Crystal record: Ag3P (Pm-3m)

Ag3P was modelled from Cu3N (Pm-3m) by replacing N by P, then replacing Cu by Ag.

How was it computed?
HSE06: hybrid DFT (our DFT code), gave the structure
r2SCAN: meta-GGA DFT (our DFT code), relaxed for itself
MACE-MPA-0: machine-learned potential, relaxed for itself
revTPSS: meta-GGA DFT (VASP), relaxed for itself

Computing times, on virtual CPUs of a shared AMD EPYC server
Method | k-points | One run
HSE06 (our DFT code) | 7×7×7 | 20 s on 4 CPUs
HSE06 (VASP) | 4×4×4 | not given
r2SCAN (our DFT code) | 7×7×7 | 14 s on 1 CPU
TASK (GPAW) | 7×7×7 | not given
revTPSS (VASP) | 7×7×7 | not given
HISS (our DFT code) | 4×4×4 | 30 s on 1 CPU
MACE-MPA-0 | n/a | under 1 s on 1 CPU
One run is the wall time to compute the 4-atom cell from scratch, at fixed geometry with those k-points, plus any analysis of its bands, orbitals and charges, which differs between methods. Semilocal runs correct the energies, forces and stresses of HSE06 (VASP) and HISS (our DFT code) for a coarse k-mesh, and a single run's time leaves them out.

A machine-learned potential finds that this structure, once disturbed, distorts and gains at least 33 meV per atom. The formation energy's elemental references include orthorhombic P.

Where are the atoms?
The crystal is cubic (Pm-3m). Its primitive cell in POSCAR format:
Ag3P
1.0
4.8128 0 0
0 4.8128 0
0 0 4.8128
P Ag
1 3
Direct
0.5 0.5 0.5
0 0.5 0.5
0.5 0 0.5
0.5 0.5 0

What does the calculation predict?
Property | Method and value
Band gap (eV) | HSE06 gives 1.98, r2SCAN gives 1.42, revTPSS gives 1.19
Formation energy (eV/atom) | HSE06 gives 0.112, r2SCAN gives 0.217, MACE-MPA-0 gives 0.243, revTPSS gives 0.415
Volume per atom (Å³) | HSE06 gives 27.87, r2SCAN gives 27.19, MACE-MPA-0 gives 27.85, revTPSS gives 26.77
Bulk modulus (GPa) | HSE06 gives 46
Harmonic-mean electron mass (m_e) | HSE06 gives 0.294, r2SCAN gives 0.290, revTPSS gives 0.282
Harmonic-mean hole mass (m_e) | HSE06 gives 0.65, r2SCAN gives 0.65, revTPSS gives 0.63

In HSE06 the gap is direct; the valence edge is mainly P p, Ag d and Ag p; the conduction edge is mainly Ag p.

What is known of its stability?
At 0 K, PBEsol in our DFT code finds it unstable, with imaginary vibration at the zone centre (down to 69i cm⁻¹). In HSE06 it is unstable against its elements.